Relaxed structures: Ta3NbC4

In Ta3NbC4, every Nb atom was replaced by Ti, Hf or W. Each began in the structure of Ta3NbC4, and the atoms and the lattice relaxed within its symmetry.

Ta3NbC4 (Pm-3m), relaxed in r2SCAN+D3(BJ)+SOC (our DFT code):
{"group": "Pm-3m", "cell": {"a": 4.452}, "sites": [["C", "1b", 0.5, 0.5, 0.5], ["C", "3d", 0, 0, 0.5], ["Nb", "1a", 0, 0, 0], ["Ta", "3c", 0, 0.5, 0.5]]}

Ta3WC4 (Pm-3m), relaxed in r2SCAN+D3(BJ)+SOC (our DFT code):
{"group": "Pm-3m", "cell": {"a": 4.421}, "sites": [["C", "1b", 0.5, 0.5, 0.5], ["C", "3d", 0, 0, 0.5], ["Ta", "3c", 0, 0.5, 0.5], ["W", "1a", 0, 0, 0]]}

Ta3WC4 (Pm-3m), relaxed in PBE (CP2K):
{"group": "Pm-3m", "cell": {"a": 4.435}, "sites": [["C", "1b", 0.5, 0.5, 0.5], ["C", "3d", 0, 0, 0.5], ["Ta", "3c", 0, 0.5, 0.5], ["W", "1a", 0, 0, 0]]}

HfTa3C4 (Pm-3m), held on the lattice of Ta3NbC4, relaxed in PBEsol (our DFT code):
{"group": "Pm-3m", "cell": {"a": 4.443}, "sites": [["C", "1b", 0.5, 0.5, 0.5], ["C", "3d", 0, 0, 0.5], ["Hf", "1a", 0, 0, 0], ["Ta", "3c", 0, 0.5, 0.5]]}
